Relaxed structures: WMoN2

A uniaxial stress strained WMoN2 along [0001]. Positive strain is tensile. The atoms and the rest of the lattice relaxed, so that the only stress is the imposed one.

WMoN2 (P-3m1), unstable to distortion according to a learned potential, relaxed in optB88-vdW (SIESTA):
{"group": "P-3m1", "cell": {"a": 2.867, "c": 5.76}, "sites": [["Mo", "1a", 0, 0, 0], ["N", "2d", "1/3", "2/3", 0.7481], ["W", "1b", 0, 0, 0.5]]}

WMoN2 (P-3m1), -1% uniaxial strain along [0001], relaxed in PBEsol (VASP):
{"group": "P-3m1", "cell": {"a": 2.839, "c": 5.644}, "sites": [["Mo", "1a", 0, 0, 0], ["N", "2d", "1/3", "2/3", 0.7489], ["W", "1b", 0, 0, 0.5]]}

WMoN2 (P-3m1), -1% uniaxial strain along [0001], relaxed in optB88-vdW (SIESTA):
{"group": "P-3m1", "cell": {"a": 2.876, "c": 5.703}, "sites": [["Mo", "1a", 0, 0, 0], ["N", "2d", "1/3", "2/3", 0.748], ["W", "1b", 0, 0, 0.5]]}

WMoN2 (P-3m1), -0.5% uniaxial strain along [0001], relaxed in PBEsol (VASP):
{"group": "P-3m1", "cell": {"a": 2.834, "c": 5.673}, "sites": [["Mo", "1a", 0, 0, 0], ["N", "2d", "1/3", "2/3", 0.7489], ["W", "1b", 0, 0, 0.5]]}

WMoN2 (P-3m1), -0.5% uniaxial strain along [0001], relaxed in optB88-vdW (SIESTA):
{"group": "P-3m1", "cell": {"a": 2.871, "c": 5.731}, "sites": [["Mo", "1a", 0, 0, 0], ["N", "2d", "1/3", "2/3", 0.7481], ["W", "1b", 0, 0, 0.5]]}

WMoN2 (P-3m1), +0.5% uniaxial strain along [0001], relaxed in PBEsol (VASP):
{"group": "P-3m1", "cell": {"a": 2.826, "c": 5.73}, "sites": [["Mo", "1a", 0, 0, 0], ["N", "2d", "1/3", "2/3", 0.7489], ["W", "1b", 0, 0, 0.5]]}

WMoN2 (P-3m1), +0.5% uniaxial strain along [0001], relaxed in optB88-vdW (SIESTA):
{"group": "P-3m1", "cell": {"a": 2.863, "c": 5.789}, "sites": [["Mo", "1a", 0, 0, 0], ["N", "2d", "1/3", "2/3", 0.748], ["W", "1b", 0, 0, 0.5]]}

WMoN2 (P-3m1), +1% uniaxial strain along [0001], relaxed in PBEsol (VASP):
{"group": "P-3m1", "cell": {"a": 2.822, "c": 5.758}, "sites": [["Mo", "1a", 0, 0, 0], ["N", "2d", "1/3", "2/3", 0.749], ["W", "1b", 0, 0, 0.5]]}

WMoN2 (P-3m1), +1% uniaxial strain along [0001], relaxed in optB88-vdW (SIESTA):
{"group": "P-3m1", "cell": {"a": 2.859, "c": 5.818}, "sites": [["Mo", "1a", 0, 0, 0], ["N", "2d", "1/3", "2/3", 0.748], ["W", "1b", 0, 0, 0.5]]}

WMoN2 (P-3m1), +1% uniaxial strain along [0001], other dimensions held, relaxed in PBEsol (VASP):
{"group": "P-3m1", "cell": {"a": 2.83, "c": 5.758}, "sites": [["Mo", "1a", 0, 0, 0], ["N", "2d", "1/3", "2/3", 0.7488], ["W", "1b", 0, 0, 0.5]]}

WMoN2 (P-3m1), +1% uniaxial strain along [0001], other dimensions held, relaxed in optB88-vdW (SIESTA):
{"group": "P-3m1", "cell": {"a": 2.867, "c": 5.818}, "sites": [["Mo", "1a", 0, 0, 0], ["N", "2d", "1/3", "2/3", 0.7479], ["W", "1b", 0, 0, 0.5]]}
